Relaxed structures: InAs

One point defect at a time was put into strained InAs: As vacancy; Cu interstitial. The perfect cell has 32 atoms. Its lattice was held, and the atoms relaxed.

A neutral As vacancy in InAs (Imm2), under +2.25% of biaxial strain in the (110) plane, 32-atom cell, spin-polarized, relaxed in PBE:
{"group": "Fmm2", "cell": {"a": 17.281, "b": 17.854, "c": 12.625}, "sites": [["As", "4a", 0, 0, 0.4995], ["As", "8b", 0.25, 0.25, 0.4979], ["As", "8c", 0, 0.2477, 0.5064], ["As", "8d", 0.2381, 0, 0.0068], ["As", "16e", 0.1245, 0.1219, 0.2506], ["As", "16e", 0.1293, 0.1249, 0.7476], ["In", "8c", 0, 0.1254, 0.377], ["In", "8c", 0, 0.1508, 0.853], ["In", "8d", 0.0948, 0, 0.1191], ["In", "8d", 0.1282, 0, 0.6225], ["In", "16e", 0.1284, 0.2462, 0.1297], ["In", "16e", 0.248, 0.1215, 0.3812]]}

A neutral Cu interstitial in InAs (Imm2), under +2.25% of biaxial strain in the (110) plane, 32-atom cell, relaxed in PBE:
33
Lattice="-6.3123 0 8.6407 6.3123 0 8.6407 -6.3123 8.9269 0" pbc="T T T"
As -1.547 0.014 2.159
Cu 0.486 1.524 2.159
In -3.117 2.241 2.159
As -4.716 2.207 4.327
As 1.574 2.224 4.31
In -6.248 4.433 4.334
As -4.702 6.65 4.322
In -6.272 8.827 4.407
In -3.072 2.199 6.45
As -1.556 4.438 6.487
In -9.422 6.652 6.475
In -3.109 6.652 6.484
As -7.884 8.887 6.524
As -4.738 2.224 8.649
As 1.596 2.207 8.632
In 0.065 4.433 8.625
In -6.278 4.47 8.641
As -4.709 6.68 8.64
In -6.243 8.904 8.655
In -3.016 2.23 10.8
As -7.876 4.46 10.8
As -1.517 4.464 10.8
In -3.113 6.638 10.8
In -9.42 6.688 10.8
As -7.857 8.897 10.8
In -6.243 8.904 12.944
In -6.278 4.47 12.959
As -4.709 6.68 12.959
As -1.556 4.438 15.112
As -7.884 8.887 15.076
In -3.072 2.199 15.15
In -6.272 8.827 17.193
As -4.702 6.65 17.277
